Relaxed structures: ScB2

Superlattices of ScB2 and HfB2 were built with (0001) interfaces. Each has n planes of Sc and then n of Hf, and n was varied. Each stands free: its atoms and lattice relaxed, so the two kinds of layer share one in-plane lattice. The two pure crystals are given unstrained, in the same structure.

ScB2 (P6/mmm), relaxed in PBEsol+SOC (VASP):
{"group": "P6/mmm", "cell": {"a": 3.128, "c": 3.489}, "sites": [["B", "2d", "1/3", "2/3", 0.5], ["Sc", "1a", 0, 0, 0]]}

ScB2 (P6/mmm), relaxed in r2SCAN+rVV10 (VASP):
{"group": "P6/mmm", "cell": {"a": 3.143, "c": 3.528}, "sites": [["B", "2d", "1/3", "2/3", 0.5], ["Sc", "1a", 0, 0, 0]]}

HfScB4 (P6/mmm), 1 + 1 superlattice, relaxed in r2SCAN (our DFT code):
{"group": "P6/mmm", "cell": {"a": 3.137, "c": 7.016}, "sites": [["B", "4h", "1/3", "2/3", 0.2481], ["Hf", "1a", 0, 0, 0], ["Sc", "1b", 0, 0, 0.5]]}

HfScB4 (P6/mmm), 1 + 1 superlattice, relaxed in PBEsol (our DFT code):
{"group": "P6/mmm", "cell": {"a": 3.125, "c": 6.938}, "sites": [["B", "4h", "1/3", "2/3", 0.2485], ["Hf", "1a", 0, 0, 0], ["Sc", "1b", 0, 0, 0.5]]}

HfScB4 (P6/mmm), 1 + 1 superlattice, relaxed in PBEsol+SOC (VASP):
{"group": "P6/mmm", "cell": {"a": 3.125, "c": 6.944}, "sites": [["B", "4h", "1/3", "2/3", 0.2482], ["Hf", "1a", 0, 0, 0], ["Sc", "1b", 0, 0, 0.5]]}

HfScB4 (P6/mmm), 1 + 1 superlattice, relaxed in r2SCAN+rVV10 (VASP):
{"group": "P6/mmm", "cell": {"a": 3.135, "c": 7.009}, "sites": [["B", "4h", "1/3", "2/3", 0.2475], ["Hf", "1a", 0, 0, 0], ["Sc", "1b", 0, 0, 0.5]]}

HfScB4 (P6/mmm), 2 + 2 superlattice, relaxed in r2SCAN (our DFT code):
{"group": "P6/mmm", "cell": {"a": 3.138, "c": 14.019}, "sites": [["B", "2c", "1/3", "2/3", 0], ["B", "2d", "1/3", "2/3", 0.5], ["B", "4h", "1/3", "2/3", 0.2483], ["Hf", "2e", 0, 0, 0.1232], ["Sc", "2e", 0, 0, 0.3746]]}

HfScB4 (P6/mmm), 2 + 2 superlattice, relaxed in PBEsol (our DFT code):
{"group": "P6/mmm", "cell": {"a": 3.126, "c": 13.867}, "sites": [["B", "2c", "1/3", "2/3", 0], ["B", "2d", "1/3", "2/3", 0.5], ["B", "4h", "1/3", "2/3", 0.2487], ["Hf", "2e", 0, 0, 0.1236], ["Sc", "2e", 0, 0, 0.3747]]}

HfScB4 (P6/mmm), 2 + 2 superlattice, relaxed in r2SCAN+rVV10 (VASP):
{"group": "P6/mmm", "cell": {"a": 3.136, "c": 14.004}, "sites": [["B", "2c", "1/3", "2/3", 0], ["B", "2d", "1/3", "2/3", 0.5], ["B", "4h", "1/3", "2/3", 0.2478], ["Hf", "2e", 0, 0, 0.123], ["Sc", "2e", 0, 0, 0.3744]]}
